Relaxed structures: NbAsBr

In NbAsBr, every As atom was replaced by P, Sb or Bi. Each began in the structure of NbAsBr, and the atoms and the lattice relaxed within its symmetry.

NbPBr (P3m1), held on the lattice of NbAsBr, relaxed in PBE+D3(BJ) (VASP):
{"group": "P3m1", "cell": {"a": 3.428, "c": 6.21}, "sites": [["Br", "1b", "1/3", "2/3", 0.7186], ["Nb", "1c", "2/3", "1/3", 0.0226], ["P", "1a", 0, 0, 0.2588]]}
